Cubic Mg3MnNi2 from first principles

The starting structure is Materials Project mp-1191089.

VASP relaxed the atoms and the lattice in PBE, with PBE PAW potentials (Mg, Mn_pv, Ni_pv), a 520 eV cutoff, Gaussian smearing of 0.1 eV and 4×4×4 k-points along the computed cell's own vectors. The spins are collinear and spin–orbit coupling is left out, so no moment has an orbital part. An atom's moment is the part within a sphere round it, so the atoms' moments needn't add up to the cell's. In a test, such moments on V to Ni lay typically 0.2 to 0.4 μB from measured ordered moments. In a test, a search of spin orders like the one below ended with antiparallel spins for three in four known antiferromagnets, and with parallel ones for seven in eight ferromagnets.

Computing times, on virtual CPUs of a shared Intel Xeon server
Method | k-points | Work | Runs | Total CPU time
PBE (VASP) | 4×4×4 | 1 cell of 24 atoms, relaxed | 5 | 2.3 h
A total includes any relaxation, mostly from another method's geometry, and further runs for band edges, spin states, other properties or references, whose cells and meshes can differ.

The PBE formation energy is against the pure elements, each relaxed by the same method, and has no fitted corrections. In a test on known compounds, such values lay typically 0.05 eV per atom from measured enthalpies, and over 0.18 in one case of ten. It doesn't show whether the crystal is stable against other compounds.

The crystal is cubic, Fd-3m (No. 227, origin choice 1), with a = 11.445 Å. These and the sites are of the conventional cell, and the computed one has 24 atoms.

Element | Site | Position | Spin moment in PBE (μB)
Mg | 48f | 0, 0, 0.3014 | −0.02
Mn | 16c | 0.1250, 0.1250, 0.1250 | 3.06
Ni | 32e | 0.1697, 0.1697, 0.3303 | 0.29

Property | Method and value
Net spin moment of the 24-atom cell | PBE gives 13.78 μB
Formation energy | PBE gives −0.153 eV/atom
Volume | PBE gives 15.62 Å³ per atom

In PBE the state given has parallel spins, and no gap or one of under 0.1 eV. Its spins started with sizes of 4 μB on Mn and 1.5 μB on Ni. The crystal was first relaxed from a start with parallel spins, and two other patterns of signs were then tried at that geometry. The first state is the one given. The nearest other had antiparallel spins that don't cancel, with a net moment of 7.60 μB for this cell, and lay 18 meV per atom of Mn above it. An order that wasn't tried may lie lower. The relaxation kept the symmetry of the atoms and their starting spins. Any distortions of under 0.02 Å were then averaged out.

The measured lattice constant a is 11.484 Å (Huang et al., 2010), while PBE gives 11.445 Å.